Computed properties of LaIrNi (Imma)

The starting structure is a calculated one from the Alexandria database (agm003611293).

Our DFT code relaxed the cell in r2SCAN, with our DFT code's soft PAW datasets, plane waves to 500 eV, Gaussian smearing of 0.1 eV. A copy was also relaxed with the hybrid HSE06 (our DFT code).

Computing times, on virtual CPUs of a shared AMD EPYC server
Method | k-points | One run
r2SCAN (our DFT code) | 9×9×9 | 64 s on 1 CPU
MS-B86bl (VASP) | 9×9×9 | not given
r2SCAN+rVV10 (our DFT code) | 9×9×9 | 52 s on 1 CPU
HSE06 (our DFT code) | 7×7×7 | 48 s on 6 CPUs
HSEsol (our DFT code) | 7×7×7 | 54 s on 4 CPUs
PBEsol+DMFT (w2dynamics) | 8×8×8 | not given
One run is the wall time to compute the 6-atom cell from scratch, at fixed geometry with those k-points, plus any analysis of its bands, orbitals and charges, which differs between methods. DMFT's k-points and times are for primitive cells, which can have fewer atoms, and one run covers its bands and all the iterations of its loop.

The properties listed below are for a state with no moment on Ni. The plasma energy is the unscreened one, from the bands' slopes on the Fermi surface, which was sampled on a fine grid of its own, and not on the k-mesh. It is not the plasmon's energy, which is shifted by transitions between bands. Among metals that have been measured, Drude fits to optical data mostly come within 10% of such values for simple and noble metals. They are up to about 40% lower for transition metals and their compounds, and lower still for strongly correlated ones. The mean over directions is a root mean square. Spin-orbit coupling can matter with Ir: in tests on metals with 5d elements, it lowered the plasma energy by 5% typically and 17% at most. The resistivity is only the part that phonons cause in a perfect, ordered crystal, by the Boltzmann equation with harmonic phonons and no thermal expansion. In tests, half of 74 compounds measured 1.1 to 2 times r2SCAN's value, or 1.2 to 2.1 times PBEsol's, in part from their defects. A quarter measured more, carbides often several times as much, and a few about a third less than was computed. Spin-orbit coupling is left out, and can matter with Ir: in tests with Ta, W, Re, Ir and Pt, leaving it out put the resistivity 4 to 36% low. The mean over directions is the inverse of the mean conductivity, and is near a polycrystal's value. HSE06 tends to make a metal's bands too wide and its moments too large, so a GGA is often nearer to measurement.

Orthorhombic, Imma (No. 74), with a = 5.192 Å, b = 5.491 Å, c = 7.410 Å
Ni 4d (1/4, 1/4, 3/4)
La 4e (0, 1/4, 0.378)
Ir 4a (0, 0, 0)

At 0 K, r2SCAN finds no imaginary vibration in a supercell of 48 atoms.

Property | r2SCAN | HSE06
Formation energy (eV/atom) | −0.567 | −0.556
Volume per atom (Å³) | 17.60 | 17.46
Resistivity from phonons at 300 K (mean over directions), in μΩ cm | 39.9 | n/a
Drude plasma energy (mean over directions), in eV | 3.48 | n/a

It has no band gap in r2SCAN. It has none in HSE06 or HSEsol either. Dynamical mean-field theory (PBEsol+DMFT in w2dynamics; U = 8.5 eV and J = 0.93 eV on Ni d; no 4f states) describes the paramagnet at 600 K. Such results depend on U and J. The paramagnet is a Fermi liquid. It has a mass enhancement of 1.2 and no large unscreened d moment.